Relaxed structures: InGa2AlSb4

In InGa2AlSb4, every Sb atom was replaced by P or As. Each began in the structure of InGa2AlSb4, and the atoms and the lattice relaxed within its symmetry.

InGa2AlSb4 (P-42m), relaxed in LDA (VASP):
{"group": "P-42m", "cell": {"a": 6.168, "c": 6.19}, "sites": [["Al", "1c", 0, 0, 0.5], ["Ga", "2e", 0, 0.5, 0], ["In", "1b", 0.5, 0.5, 0.5], ["Sb", "4n", 0.2428, 0.2428, 0.7596]]}

InGa2AlAs4 (P-42m), relaxed in HSE06 (our DFT code):
{"group": "P-42m", "cell": {"a": 5.783, "c": 5.798}, "sites": [["Al", "1c", 0, 0, 0.5], ["As", "4n", 0.2402, 0.2402, 0.7589], ["Ga", "2e", 0, 0.5, 0], ["In", "1b", 0.5, 0.5, 0.5]]}

InGa2AlAs4 (P-42m), relaxed in LDA (VASP):
{"group": "P-42m", "cell": {"a": 5.716, "c": 5.741}, "sites": [["Al", "1c", 0, 0, 0.5], ["As", "4n", 0.2405, 0.2405, 0.7601], ["Ga", "2e", 0, 0.5, 0], ["In", "1b", 0.5, 0.5, 0.5]]}
